CoRu2Cu3 (P2/m)

CoRu2Cu3 was derived from CoAg2Cu3 (P2/m; itself made from Cu by substitution) by replacing Ag by Ru.

Method
Structure relaxed by PBE in the program GPAW. Also run on that structure: LDA (VASP). Relaxed separately: the machine-learned potential SevenNet-0.

Computing times, on virtual CPUs of a shared server
Method | k-points | One run
PBE (GPAW) | 8×13×5 | 5.1 min on 8 CPUs
LDA (VASP) | 8×13×5 | not given
SevenNet-0 | n/a | under 1 s on 1 CPU
One run is the wall time to compute the 6-atom cell from scratch, at fixed geometry with those k-points, plus any analysis of its bands, orbitals and charges, which differs between methods.

The density of states is a broadened average over interpolated bands, and can be 20% or more from the value at the Fermi level itself. The spins were started parallel, and another order may lie lower.

Structure
data_CoRu2Cu3
_symmetry_space_group_name_H-M 'P2/m'
_symmetry_Int_Tables_number 10
_cell_length_a 4.628
_cell_length_b 2.561
_cell_length_c 6.362
_cell_angle_alpha 90
_cell_angle_beta 90.99
_cell_angle_gamma 90
loop_
_atom_site_label
_atom_site_fract_x
_atom_site_fract_y
_atom_site_fract_z
Co1 0 0 0
Cu1 0.3582 0 0.3273
Cu2 0.5 0.5 0
Ru1 0.1394 0.5 0.6687

Properties
Property | Method and value
Formation energy (eV/atom) | PBE gives 0.239, SevenNet-0 gives 0.234
Spin moment per atom (μB) | PBE gives 0.25, LDA gives 0.19
Volume per atom (Å³) | PBE gives 12.57, SevenNet-0 gives 12.66
Bulk modulus (GPa) | SevenNet-0 gives 158
Density of states at E_F (states/eV per atom) | PBE gives 1.04, LDA gives 1.10

It has no band gap in PBE, and the states at the Fermi level are mainly Ru d and Co d.

Stability
At 0 K, SevenNet-0 finds no imaginary vibration in a supercell of 48 atoms. In PBE it is unstable against its elements.